WMoBi2I2 (P-6m2)

This crystal was built from WMoAs2I2 (P-6m2; itself made from MoTe2 by substitution) by replacing As by Bi.

rev-vdW-DF2: plane-wave DFT (VASP), gave the structure

Computing times, on virtual CPUs of a shared server
Method | k-points | One run
rev-vdW-DF2 (VASP) | 12×12×3 | 2.4 min on 4 CPUs
r2SCAN (VASP) | 12×12×3 | 5 min on 4 CPUs
One run is the wall time to compute the 6-atom cell from scratch, at fixed geometry with those k-points, plus any analysis of its bands, orbitals and charges, which differs between methods.

A machine-learned potential finds that this structure, once disturbed, distorts and gains at least 336 meV per atom. The density of states is a broadened average over interpolated bands, and can be 20% or more from the value at the Fermi level itself. The formation energy's elemental references include the I2 molecule.

{"space_group": "P-6m2 (No. 187)", "abc_angstrom": [3.428, 3.428, 15.164], "angles": [90, 90, 120], "sites": [["Bi", "2g", 0, 0, 0.1397], ["Mo", "1b", 0, 0, 0.5], ["I", "2i", 0.6667, 0.3333, 0.3678], ["W", "1e", 0.6667, 0.3333, 0]]}

Formation energy (eV/atom): rev-vdW-DF2 gives 0.407
Volume per atom (Å³): rev-vdW-DF2 gives 25.72
Density of states at E_F (states/eV per atom): rev-vdW-DF2 gives 1.14

It has no band gap in rev-vdW-DF2, and the states at the Fermi level are mainly Mo d and W d. Local-orbital rev-vdW-DF2 in the program CP2K disagrees on the formation energy, giving 0.540 eV/atom.

In rev-vdW-DF2 it is unstable against its elements.